Crystal record: NbNi5Pd3 (Imm2)

This crystal was built from NbPd8 (I4/mmm) by replacing 62.5% of the Pd by Au in an ordered pattern, then replacing Au by Ni.

We optimised the atoms and lattice with plane-wave r2SCAN in VASP, keeping the symmetry. For comparison we relaxed it with PBEsol (VASP) and the machine-learned potential MACE-MPA-0.

Computing times, on virtual CPUs of a shared Intel Xeon server
Method | k-points | One run
r2SCAN (VASP) | 9×9×9 | not given
r2SCAN (GPAW) | 9×9×9 | 48 min on 8 CPUs
PBEsol (VASP) | 9×9×9 | not given
MACE-MPA-0 | n/a | under 1 s on 1 CPU
PBEsol+DMFT (w2dynamics) | 10×10×10 | not given
One run is the wall time to compute the 9-atom cell from scratch, at fixed geometry with those k-points, plus any analysis of its bands, orbitals and charges, which differs between methods. DMFT's k-points and times are for primitive cells, which can have fewer atoms, and one run covers its bands and all the iterations of its loop.

r2SCAN tends to overstate a metal's moments. The density of states is a broadened average over interpolated bands, and can be 20% or more from the value at the Fermi level itself. The spins were started parallel, and another order may lie lower.

The crystal is orthorhombic (Imm2). Its primitive cell in fractional coordinates:
a, b, c = 5.932, 5.932, 5.932 Å; α, β, γ = 95.47°, 95.1°, 144.67°
Nb 0.9925 0 0.9925
Ni 0.3395 0.333 0.6725
Ni 0.3395 0.667 0.0065
Ni 0.9928 0.3362 0.329
Ni 0.9928 0.6638 0.6566
Ni 0.341 0 0.341
Pd 0.6693 0.6691 0.3384
Pd 0.6693 0.3309 0.0002
Pd 0.6633 0 0.6633

Property | r2SCAN | PBEsol | MACE-MPA-0
Formation energy (eV/atom) | −0.117 | −0.155 | −0.140
Spin moment per atom (μB) | 0.25 | 0.07 | n/a
Volume per atom (Å³) | 12.78 | 12.50 | 13.21
Bulk modulus (GPa) | n/a | n/a | 191
Density of states at E_F (states/eV per atom) | 0.88 | 1.17 | n/a

It has no band gap in r2SCAN, and the states at the Fermi level are mainly Ni d. Dynamical mean-field theory (PBEsol+DMFT in w2dynamics; U = 3 eV and J = 0.48 eV on Nb d; U = 8.5 eV and J = 0.93 eV on Ni d; U = 5.1 eV and J = 0.7 eV on Pd d) describes the paramagnet at 600 K. Such results depend on U and J. The paramagnet is a Fermi liquid. It has a mass enhancement of 2.0 and no large unscreened d moment.

At 0 K, MACE-MPA-0 finds no imaginary vibration in a supercell of 72 atoms.